Computed properties of MgCd2Zn3O6 (Pmmm)

This crystal was modelled from MgZnO2 (Pmmm; itself made from MgO by substitution) by replacing 66.7% of the Mg by Cd in an ordered pattern.

How was it computed?
Structure relaxed by PBEsol in the program VASP. Relaxed separately: the machine-learned potential MACE-MPA-0.

Computing times, on virtual CPUs of a shared server
Method | k-points | One run
PBEsol (VASP) | 11×8×4 | 4.5 min on 2 CPUs
MACE-MPA-0 | n/a | under 1 s on 1 CPU
One run is the wall time to compute the 12-atom cell from scratch, at fixed geometry with those k-points, plus any analysis of its bands, orbitals and charges, which differs between methods.

A machine-learned potential finds that this structure, once disturbed, distorts and gains at least 22 meV per atom.

Where are the atoms?
data_MgCd2Zn3O6
_symmetry_space_group_name_H-M 'Pmmm'
_symmetry_Int_Tables_number 47
_cell_length_a 3.118
_cell_length_b 4.469
_cell_length_c 9.42
_cell_angle_alpha 90
_cell_angle_beta 90
_cell_angle_gamma 90
loop_
_atom_site_label
_atom_site_fract_x
_atom_site_fract_y
_atom_site_fract_z
O1 0 0.5 0
O2 0.5 0 0.1662
O3 0 0.5 0.3532
O4 0.5 0 0.5
Mg1 0 0 0
Cd1 0.5 0.5 0.1747
Zn1 0 0 0.3413
Zn2 0.5 0.5 0.5

Mg has 6 O at 2.21 to 2.23 Å; Zn has 6 O at 2.08 to 2.27 Å; Cd has 6 O at 2.24 to 2.29 Å.

What is known of its stability?
At 0 K, MACE-MPA-0 finds it unstable against strain.

What does the calculation predict?
Band gap (eV): PBEsol gives 0.10
Formation energy (eV/atom): PBEsol gives −1.439, MACE-MPA-0 gives −1.495
Volume per atom (Å³): PBEsol gives 10.94, MACE-MPA-0 gives 11.37